Relaxed structures: HfTa2NbN4

Films of HfTa2NbN4 with (11-20) faces were cut to different thicknesses. Each has the bulk's composition, and bare surfaces. The in-plane lattice was held at the bulk's, and all atoms relaxed.

The (11-20) surface of HfTa2NbN4 (P3m1), 4.5 Å film, relaxed in r2SCAN:
24
Lattice="11.1721 0 0 0 5.1828 0 0 0 15.9831" pbc="T T F"
N 5.649 0.83 6.542
N 11.129 0.907 6.493
Hf 4.193 2.299 6.513
N 2.758 0.857 6.555
N 8.394 0.87 6.577
Ta 9.768 2.323 6.641
Ta 7.062 4.611 6.619
Nb 1.308 4.617 6.688
Nb 1.398 1.863 7.992
Ta 6.98 1.859 7.992
N 2.865 3.379 7.992
N 5.625 3.446 7.992
N 11.102 3.4 7.992
N 8.339 3.495 7.992
Ta 9.805 5.044 7.992
Hf 4.186 5.08 7.992
Ta 9.768 2.323 9.343
Nb 1.308 4.617 9.295
N 5.649 0.83 9.441
N 2.758 0.857 9.428
N 8.394 0.87 9.406
Ta 7.062 4.611 9.364
N 11.129 0.907 9.49
Hf 4.193 2.299 9.471

The (11-20) surface of HfTa2NbN4 (P3m1), 4.5 Å film, relaxed in PBEsol:
24
Lattice="11.0532 0 0 0 5.1667 0 0 0 15.9831" pbc="T T F"
N 5.591 0.847 6.548
N 11.019 0.88 6.525
Hf 4.144 2.326 6.519
N 2.716 0.862 6.556
N 8.305 0.86 6.572
Ta 9.667 2.322 6.644
Ta 6.969 4.58 6.627
Nb 1.315 4.581 6.665
Nb 1.388 1.848 7.992
Ta 6.904 1.849 7.992
N 2.797 3.385 7.992
N 5.556 3.434 7.992
N 11.01 3.404 7.992
N 8.278 3.461 7.992
Ta 9.694 5.03 7.992
Hf 4.137 5.074 7.992
Ta 9.667 2.322 9.339
Nb 1.315 4.581 9.318
N 5.591 0.847 9.435
N 2.716 0.862 9.427
N 8.305 0.86 9.411
Ta 6.969 4.58 9.356
N 11.019 0.88 9.458
Hf 4.144 2.326 9.465

The (11-20) surface of HfTa2NbN4 (P3m1), 6.0 Å film, relaxed in r2SCAN:
32
Lattice="11.1721 0 0 0 5.1828 0 0 0 17.4746" pbc="T T F"
N 2.744 0.876 6.527
N 5.646 0.869 6.535
Hf 4.178 2.34 6.459
N 8.389 0.849 6.603
N 11.149 0.855 6.583
Ta 9.785 2.309 6.647
Nb 1.39 4.584 6.607
Ta 6.985 4.601 6.621
N 2.766 3.458 7.9
N 5.646 3.48 7.904
Nb 1.395 1.821 7.959
Ta 6.985 1.826 7.965
N 8.388 3.444 7.96
N 11.136 3.419 7.955
Hf 4.18 5.133 7.957
Ta 9.786 5.055 7.966
N 11.136 0.827 9.52
N 8.388 0.853 9.515
Hf 4.18 2.541 9.518
Ta 9.786 2.464 9.508
Nb 1.395 4.412 9.516
Ta 6.985 4.417 9.51
N 2.766 0.866 9.575
N 5.646 0.888 9.571
Ta 9.785 4.9 10.828
Nb 1.39 1.992 10.867
Ta 6.985 2.009 10.853
N 8.389 3.44 10.872
N 11.149 3.447 10.892
N 2.744 3.468 10.948
N 5.646 3.461 10.94
Hf 4.178 4.931 11.016

The (11-20) surface of HfTa2NbN4 (P3m1), 6.0 Å film, relaxed in PBEsol:
32
Lattice="11.0532 0 0 0 5.1667 0 0 0 17.4746" pbc="T T F"
N 2.716 0.882 6.529
N 5.581 0.876 6.536
Hf 4.134 2.356 6.455
N 8.296 0.844 6.598
N 11.04 0.851 6.584
Nb 1.38 4.553 6.619
Ta 6.905 4.567 6.628
Ta 9.68 2.311 6.66
N 2.733 3.447 7.917
N 5.579 3.467 7.92
Nb 1.383 1.806 7.968
Ta 6.909 1.816 7.968
N 8.299 3.432 7.969
N 11.027 3.408 7.964
Ta 9.683 5.043 7.965
Hf 4.135 5.121 7.956
N 8.299 0.849 9.505
N 11.027 0.825 9.511
Hf 4.135 2.537 9.518
Ta 9.683 2.46 9.51
Nb 1.383 4.389 9.507
Ta 6.909 4.399 9.507
N 2.733 0.863 9.558
N 5.579 0.884 9.554
Ta 6.905 1.984 10.847
Ta 9.68 4.895 10.815
Nb 1.38 1.969 10.856
N 8.296 3.428 10.877
N 11.04 3.434 10.891
N 2.716 3.465 10.946
N 5.581 3.459 10.938
Hf 4.134 4.94 11.019

The (11-20) surface of HfTa2NbN4 (P3m1), 7.5 Å film, relaxed in r2SCAN:
40
Lattice="11.1721 0 0 0 5.1828 0 0 0 18.9661" pbc="T T F"
Hf 4.168 2.318 6.441
N 2.724 0.857 6.501
N 5.669 0.86 6.523
N 8.399 0.878 6.608
N 11.14 0.875 6.586
Ta 9.808 2.348 6.63
Nb 1.326 4.557 6.586
Ta 7.033 4.597 6.602
N 2.76 3.448 7.882
N 5.649 3.47 7.878
Hf 4.175 5.131 7.907
Nb 1.404 1.797 7.964
Ta 6.978 1.813 7.986
N 11.15 3.437 8.005
N 8.378 3.463 7.999
Ta 9.787 5.105 7.989
N 11.138 0.829 9.483
N 2.768 0.855 9.483
N 5.645 0.889 9.483
N 8.379 0.861 9.483
Hf 4.188 2.536 9.483
Ta 9.778 2.561 9.483
Nb 1.409 4.318 9.483
Ta 6.968 4.354 9.483
Nb 1.404 1.797 11.002
Ta 6.978 1.813 10.98
N 11.15 3.437 10.961
N 8.378 3.463 10.967
Ta 9.787 5.105 10.977
N 2.76 3.448 11.085
N 5.649 3.47 11.088
Hf 4.175 5.131 11.059
Ta 9.808 2.348 12.337
N 5.669 0.86 12.444
N 8.399 0.878 12.359
N 11.14 0.875 12.38
Nb 1.326 4.557 12.38
Ta 7.033 4.597 12.364
N 2.724 0.857 12.465
Hf 4.168 2.318 12.525

The (11-20) surface of HfTa2NbN4 (P3m1), 7.5 Å film, relaxed in PBEsol:
40
Lattice="11.0532 0 0 0 5.1667 0 0 0 18.9661" pbc="T T F"
Hf 4.129 2.341 6.433
N 2.696 0.87 6.515
N 5.601 0.869 6.532
N 8.305 0.865 6.601
N 11.032 0.872 6.577
Ta 9.685 2.345 6.645
Nb 1.328 4.532 6.603
Ta 6.943 4.557 6.612
N 2.728 3.437 7.9
N 5.581 3.459 7.903
Hf 4.129 5.119 7.914
Nb 1.389 1.786 7.975
Ta 6.905 1.803 7.984
N 8.294 3.448 8.008
N 11.041 3.425 8.007
Ta 9.687 5.087 7.986
N 8.296 0.85 9.483
N 11.023 0.819 9.483
N 2.73 0.86 9.483
N 5.587 0.884 9.483
Hf 4.143 2.546 9.483
Ta 9.678 2.543 9.483
Nb 1.395 4.305 9.483
Ta 6.9 4.341 9.483
Nb 1.389 1.786 10.991
Ta 6.905 1.803 10.983
N 8.294 3.448 10.958
N 11.041 3.425 10.959
Ta 9.687 5.087 10.98
N 2.728 3.437 11.066
N 5.581 3.459 11.063
Hf 4.129 5.119 11.053
Ta 9.685 2.345 12.321
N 5.601 0.869 12.435
N 8.305 0.865 12.365
N 11.032 0.872 12.389
Nb 1.328 4.532 12.363
Ta 6.943 4.557 12.354
N 2.696 0.87 12.451
Hf 4.129 2.341 12.533
